Relaxed structures: Zr5Ga2Sb

In Zr5Ga2Sb, one Sb atom in 4 was replaced by Ge or Sn. All runs used one cell of 32 atoms, in which the atoms and the lattice relaxed.

Zr5Ga2Sb (Fmmm), relaxed in BEEF-vdW (VASP):
{"group": "Fmmm", "cell": {"a": 10.323, "b": 10.327, "c": 12.622}, "sites": [["Ga", "8g", 0.1354, 0, 0.5], ["Ga", "8h", 0, 0.1356, 0], ["Sb", "8f", 0.25, 0.25, 0.25], ["Zr", "8e", 0.25, 0.25, 0], ["Zr", "16m", 0, 0.1592, 0.35], ["Zr", "16n", 0.1598, 0, 0.1497]]}

Zr5Ga2Sb (Fmmm), relaxed in r2SCAN+SOC (our DFT code):
{"group": "Fmmm", "cell": {"a": 10.276, "b": 10.286, "c": 12.621}, "sites": [["Ga", "8g", 0.1344, 0, 0.5], ["Ga", "8h", 0, 0.1352, 0], ["Sb", "8f", 0.25, 0.25, 0.25], ["Zr", "8e", 0.25, 0.25, 0], ["Zr", "16m", 0, 0.1597, 0.3512], ["Zr", "16n", 0.161, 0, 0.1481]]}

Ge substituting for Sb in Zr5Ga2Sb (Fmmm), 1 in 4, relaxed in r2SCAN (our DFT code):
{"group": "C222", "cell": {"a": 10.242, "b": 12.584, "c": 10.251}, "sites": [["Ga", "4k", 0.25, 0.25, 0.6168], ["Ga", "4k", 0.25, 0.25, 0.8854], ["Ga", "8l", 0.1163, 0.2484, 0.2494], ["Ge", "2b", 0, 0.5, 0], ["Sb", "2a", 0, 0, 0], ["Sb", "2c", 0, 0.5, 0.5], ["Sb", "2d", 0, 0, 0.5], ["Zr", "4g", 0, 0.2508, 0], ["Zr", "4h", 0, 0.2505, 0.5], ["Zr", "8l", 0.0869, 0.3992, 0.7568], ["Zr", "8l", 0.0902, 0.101, 0.7499], ["Zr", "8l", 0.2431, 0.401, 0.0891], ["Zr", "8l", 0.2499, 0.1016, 0.4098]]}

Ge substituting for Sb in Zr5Ga2Sb (Fmmm), 1 in 4, relaxed in PBEsol (our DFT code):
{"group": "C222", "cell": {"a": 10.146, "b": 12.422, "c": 10.155}, "sites": [["Ga", "4k", 0.25, 0.25, 0.617], ["Ga", "4k", 0.25, 0.25, 0.8852], ["Ga", "8l", 0.1163, 0.2484, 0.2493], ["Ge", "2b", 0, 0.5, 0], ["Sb", "2a", 0, 0, 0], ["Sb", "2c", 0, 0.5, 0.5], ["Sb", "2d", 0, 0, 0.5], ["Zr", "4g", 0, 0.2513, 0], ["Zr", "4h", 0, 0.2505, 0.5], ["Zr", "8l", 0.0871, 0.4003, 0.7567], ["Zr", "8l", 0.0904, 0.1, 0.75], ["Zr", "8l", 0.2432, 0.4019, 0.0888], ["Zr", "8l", 0.25, 0.1009, 0.4101]]}

Ge substituting for Sb in Zr5Ga2Sb (Fmmm), 1 in 4, relaxed in BEEF-vdW (VASP):
{"group": "C222", "cell": {"a": 10.287, "b": 12.579, "c": 10.298}, "sites": [["Ga", "4k", 0.25, 0.25, 0.6159], ["Ga", "4k", 0.25, 0.25, 0.886], ["Ga", "8l", 0.1151, 0.2485, 0.2494], ["Ge", "2b", 0, 0.5, 0], ["Sb", "2a", 0, 0, 0], ["Sb", "2c", 0, 0.5, 0.5], ["Sb", "2d", 0, 0, 0.5], ["Zr", "4g", 0, 0.2513, 0], ["Zr", "4h", 0, 0.2504, 0.5], ["Zr", "8l", 0.088, 0.4008, 0.7566], ["Zr", "8l", 0.0913, 0.0995, 0.75], ["Zr", "8l", 0.2433, 0.4021, 0.0896], ["Zr", "8l", 0.25, 0.3996, 0.4091]]}

Ge substituting for Sb in Zr5Ga2Sb (Fmmm), 1 in 4, relaxed in r2SCAN+SOC (our DFT code):
{"group": "C222", "cell": {"a": 10.243, "b": 12.572, "c": 10.256}, "sites": [["Ga", "4k", 0.25, 0.25, 0.6166], ["Ga", "4k", 0.25, 0.25, 0.8856], ["Ga", "8l", 0.116, 0.2484, 0.2494], ["Ge", "2b", 0, 0.5, 0], ["Sb", "2a", 0, 0, 0], ["Sb", "2c", 0, 0.5, 0.5], ["Sb", "2d", 0, 0, 0.5], ["Zr", "4g", 0, 0.2508, 0], ["Zr", "4h", 0, 0.2506, 0.5], ["Zr", "8l", 0.0871, 0.3993, 0.7569], ["Zr", "8l", 0.0904, 0.1009, 0.7499], ["Zr", "8l", 0.243, 0.4009, 0.0891], ["Zr", "8l", 0.2499, 0.1016, 0.4097]]}

Ge substituting for Sb in Zr5Ga2Sb (Fmmm), 1 in 4, relaxed in HSE06 (our DFT code):
{"group": "C222", "cell": {"a": 10.227, "b": 12.531, "c": 10.243}, "sites": [["Ga", "4k", 0.25, 0.25, 0.6151], ["Ga", "4k", 0.25, 0.25, 0.8871], ["Ga", "8l", 0.1156, 0.2483, 0.2494], ["Ge", "2b", 0, 0.5, 0], ["Sb", "2a", 0, 0, 0], ["Sb", "2c", 0, 0.5, 0.5], ["Sb", "2d", 0, 0, 0.5], ["Zr", "4g", 0, 0.2506, 0], ["Zr", "4h", 0, 0.2504, 0.5], ["Zr", "8l", 0.0868, 0.3992, 0.7564], ["Zr", "8l", 0.0903, 0.1006, 0.75], ["Zr", "8l", 0.2433, 0.402, 0.0906], ["Zr", "8l", 0.2499, 0.3996, 0.4084]]}

Sn substituting for Sb in Zr5Ga2Sb (Fmmm), 1 in 4, relaxed in r2SCAN (our DFT code):
{"group": "C222", "cell": {"a": 10.288, "b": 12.628, "c": 10.297}, "sites": [["Ga", "4k", 0.25, 0.25, 0.6149], ["Ga", "4k", 0.25, 0.25, 0.8853], ["Ga", "8l", 0.1155, 0.25, 0.25], ["Sb", "2a", 0, 0, 0], ["Sb", "2c", 0, 0.5, 0.5], ["Sb", "2d", 0, 0, 0.5], ["Sn", "2b", 0, 0.5, 0], ["Zr", "4g", 0, 0.2501, 0], ["Zr", "4h", 0, 0.25, 0.5], ["Zr", "8l", 0.0891, 0.102, 0.7497], ["Zr", "8l", 0.0892, 0.3981, 0.7497], ["Zr", "8l", 0.2499, 0.1013, 0.4098], ["Zr", "8l", 0.2499, 0.1011, 0.0907]]}

Sn substituting for Sb in Zr5Ga2Sb (Fmmm), 1 in 4, relaxed in PBEsol (our DFT code):
{"group": "C222", "cell": {"a": 10.19, "b": 12.466, "c": 10.199}, "sites": [["Ga", "4k", 0.25, 0.25, 0.6151], ["Ga", "4k", 0.25, 0.25, 0.885], ["Ga", "8l", 0.1155, 0.25, 0.25], ["Sb", "2a", 0, 0, 0], ["Sb", "2c", 0, 0.5, 0.5], ["Sb", "2d", 0, 0, 0.5], ["Sn", "2b", 0, 0.5, 0], ["Zr", "4g", 0, 0.2501, 0], ["Zr", "4h", 0, 0.2499, 0.5], ["Zr", "8l", 0.0893, 0.3992, 0.7496], ["Zr", "8l", 0.0894, 0.1009, 0.7497], ["Zr", "8l", 0.2498, 0.1004, 0.0904], ["Zr", "8l", 0.2499, 0.1006, 0.41]]}

Sn substituting for Sb in Zr5Ga2Sb (Fmmm), 1 in 4, relaxed in BEEF-vdW (VASP):
{"group": "C222", "cell": {"a": 10.335, "b": 12.62, "c": 10.345}, "sites": [["Ga", "4k", 0.25, 0.25, 0.6137], ["Ga", "4k", 0.25, 0.25, 0.8864], ["Ga", "8l", 0.1144, 0.2501, 0.25], ["Sb", "2a", 0, 0, 0], ["Sb", "2c", 0, 0.5, 0.5], ["Sb", "2d", 0, 0, 0.5], ["Sn", "2b", 0, 0.5, 0], ["Zr", "4g", 0, 0.25, 0], ["Zr", "4h", 0, 0.2499, 0.5], ["Zr", "8l", 0.0903, 0.1005, 0.7497], ["Zr", "8l", 0.0904, 0.3996, 0.7495], ["Zr", "8l", 0.2497, 0.0999, 0.0914], ["Zr", "8l", 0.2499, 0.0999, 0.409]]}

Sn substituting for Sb in Zr5Ga2Sb (Fmmm), 1 in 4, relaxed in r2SCAN+SOC (our DFT code):
{"group": "C222", "cell": {"a": 10.288, "b": 12.616, "c": 10.301}, "sites": [["Ga", "4k", 0.25, 0.25, 0.6147], ["Ga", "4k", 0.25, 0.25, 0.8854], ["Ga", "8l", 0.1152, 0.25, 0.25], ["Sb", "2a", 0, 0, 0], ["Sb", "2c", 0, 0.5, 0.5], ["Sb", "2d", 0, 0, 0.5], ["Sn", "2b", 0, 0.5, 0], ["Zr", "4g", 0, 0.2501, 0], ["Zr", "4h", 0, 0.25, 0.5], ["Zr", "8l", 0.0894, 0.1019, 0.7496], ["Zr", "8l", 0.0894, 0.3982, 0.7497], ["Zr", "8l", 0.2499, 0.1014, 0.4099], ["Zr", "8l", 0.2499, 0.1013, 0.0906]]}

Sn substituting for Sb in Zr5Ga2Sb (Fmmm), 1 in 4, relaxed in HSE06 (our DFT code):
{"group": "C222", "cell": {"a": 10.271, "b": 12.569, "c": 10.288}, "sites": [["Ga", "4k", 0.25, 0.25, 0.6128], ["Ga", "4k", 0.25, 0.25, 0.8872], ["Ga", "8l", 0.115, 0.25, 0.25], ["Sb", "2a", 0, 0, 0], ["Sb", "2c", 0, 0.5, 0.5], ["Sb", "2d", 0, 0, 0.5], ["Sn", "2b", 0, 0.5, 0], ["Zr", "4g", 0, 0.2498, 0], ["Zr", "4h", 0, 0.2499, 0.5], ["Zr", "8l", 0.0889, 0.398, 0.7494], ["Zr", "8l", 0.0889, 0.1019, 0.7495], ["Zr", "8l", 0.2498, 0.0997, 0.0925], ["Zr", "8l", 0.2499, 0.0999, 0.4081]]}
